Relaxed structures: Sc2YAl3O9

In Sc2YAl3O9, every Y atom was replaced by Lu or Bi. Each began in the structure of Sc2YAl3O9, and the atoms and the lattice relaxed within its symmetry.

Sc2BiAl3O9 (Cmmm), held on the lattice of Sc2YAl3O9, relaxed in PBE (VASP):
{"group": "Cmmm", "cell": {"a": 5.193, "b": 15.644, "c": 3.671}, "sites": [["Al", "2b", 0, 0.5, 0], ["Al", "4i", 0, 0.1671, 0], ["Bi", "2d", 0, 0, 0.5], ["O", "2c", 0, 0.5, 0.5], ["O", "4e", 0.25, 0.25, 0], ["O", "4j", 0, 0.1807, 0.5], ["O", "8p", 0.2475, 0.4134, 0], ["Sc", "4j", 0, 0.3202, 0.5]]}
